Trigonal Hf3ZrNi2Ga6 from first principles

This crystal was built from Hf2NiAl3 (R-3m) by replacing Al by Ga, then replacing 25% of the Hf by Zr in an ordered pattern.

How was it computed?
The geometry is from r2SCAN (500 eV cutoff) under symmetry constraints. Values from PBEsol and the machine-learned potential SevenNet-0 follow a separate relaxation.

Computing times, on virtual CPUs of a shared AMD EPYC server
Method | k-points | One run
r2SCAN | 7×7×7 | 2.3 min on 1 CPU
PBEsol | 7×7×7 | 93 s on 1 CPU
SevenNet-0 | n/a | under 1 s on 1 CPU
One run is the wall time to compute the 12-atom cell from scratch, at fixed geometry with those k-points, plus any analysis of its bands, orbitals and charges, which differs between methods.

The properties listed below are for a state with no moment on Ni. The density of states is a broadened average over interpolated bands, and can be 20% or more from the value at the Fermi level itself.

Where are the atoms?
data_Hf3ZrNi2Ga6
_symmetry_space_group_name_H-M 'R3m'
_symmetry_Int_Tables_number 160
_cell_length_a 5.186
_cell_length_b 5.186
_cell_length_c 24.419
_cell_angle_alpha 90
_cell_angle_beta 90
_cell_angle_gamma 120
loop_
_atom_site_label
_atom_site_fract_x
_atom_site_fract_y
_atom_site_fract_z
Ga1 0.0003 0.5001 0.2502
Ga2 0.1667 0.3334 0.0831
Ni1 0 0 0.0001
Ni2 0 0 0.5001
Zr1 0 0 0.8135
Hf1 0 0 0.3134
Hf2 0 0 0.6864
Hf3 0 0 0.1865

What does the calculation predict?
Property | Method and value
Formation energy (eV/atom) | r2SCAN gives −0.542, PBEsol gives −0.551, SevenNet-0 gives −0.526
Volume per atom (Å³) | r2SCAN gives 15.80, PBEsol gives 15.55, SevenNet-0 gives 16.04
Bulk modulus (GPa) | PBEsol gives 145, SevenNet-0 gives 144
Density of states within 0.4 eV of E_F (states/eV per atom) | r2SCAN gives 0.68, PBEsol gives 0.75
Shear modulus (GPa) | PBEsol gives 82, SevenNet-0 gives 51
Debye temperature from elasticity (K) | PBEsol gives 373, SevenNet-0 gives 300

It has no band gap in r2SCAN.

What is known of its stability?
At 0 K, r2SCAN finds no imaginary vibration at the zone centre.